Relaxed structures: WO3

In WO3, one W atom in 8 was replaced by Cu or Au. All runs used one cell of 32 atoms, in which the atoms and the lattice relaxed.

WO3 (Pm-3m), relaxed in HISS:
{"group": "Pm-3m", "cell": {"a": 3.765}, "sites": [["O", "3d", 0, 0, 0.5], ["W", "1a", 0, 0, 0]]}

Cu substituting for W in WO3 (Pm-3m), 1 in 8, spin-polarized, relaxed in r2SCAN:
{"group": "Pm-3m", "cell": {"a": 7.6}, "sites": [["Cu", "1a", 0, 0, 0], ["O", "6e", 0, 0, 0.255], ["O", "6f", 0.2501, 0.5, 0.5], ["O", "12h", 0, 0.2513, 0.5], ["W", "1b", 0.5, 0.5, 0.5], ["W", "3c", 0, 0.5, 0.5], ["W", "3d", 0, 0, 0.5]]}

Cu substituting for W in WO3 (Pm-3m), 1 in 8, spin-polarized, relaxed in PBEsol (doubtful):
{"group": "Pm-3m", "cell": {"a": 7.596}, "sites": [["Cu", "1a", 0, 0, 0], ["O", "6e", 0, 0, 0.2556], ["O", "6f", 0.2504, 0.5, 0.5], ["O", "12h", 0, 0.2518, 0.5], ["W", "1b", 0.5, 0.5, 0.5], ["W", "3c", 0, 0.5, 0.5], ["W", "3d", 0, 0, 0.5]]}

Cu substituting for W in WO3 (Pm-3m), 1 in 8, spin-polarized, relaxed in r2SCAN+rVV10:
{"group": "Pm-3m", "cell": {"a": 7.588}, "sites": [["Cu", "1a", 0, 0, 0], ["O", "6e", 0, 0, 0.2546], ["O", "6f", 0.2501, 0.5, 0.5], ["O", "12h", 0, 0.2512, 0.5], ["W", "1b", 0.5, 0.5, 0.5], ["W", "3c", 0, 0.5, 0.5], ["W", "3d", 0, 0, 0.5]]}

Au substituting for W in WO3 (Pm-3m), 1 in 8, spin-polarized, relaxed in r2SCAN:
{"group": "Pm-3m", "cell": {"a": 7.599}, "sites": [["Au", "1a", 0, 0, 0], ["O", "6e", 0, 0, 0.2558], ["O", "6f", 0.2505, 0.5, 0.5], ["O", "12h", 0, 0.2513, 0.5], ["W", "1b", 0.5, 0.5, 0.5], ["W", "3c", 0, 0.5, 0.5], ["W", "3d", 0, 0, 0.5]]}

Au substituting for W in WO3 (Pm-3m), 1 in 8, spin-polarized, relaxed in PBEsol:
{"group": "Pm-3m", "cell": {"a": 7.602}, "sites": [["Au", "1a", 0, 0, 0], ["O", "6e", 0, 0, 0.2556], ["O", "6f", 0.2505, 0.5, 0.5], ["O", "12h", 0, 0.2513, 0.5], ["W", "1b", 0.5, 0.5, 0.5], ["W", "3c", 0, 0.5, 0.5], ["W", "3d", 0, 0, 0.5]]}

Au substituting for W in WO3 (Pm-3m), 1 in 8, spin-polarized, relaxed in r2SCAN+rVV10:
{"group": "Pm-3m", "cell": {"a": 7.587}, "sites": [["Au", "1a", 0, 0, 0], ["O", "6e", 0, 0, 0.2556], ["O", "6f", 0.2505, 0.5, 0.5], ["O", "12h", 0, 0.2513, 0.5], ["W", "1b", 0.5, 0.5, 0.5], ["W", "3c", 0, 0.5, 0.5], ["W", "3d", 0, 0, 0.5]]}
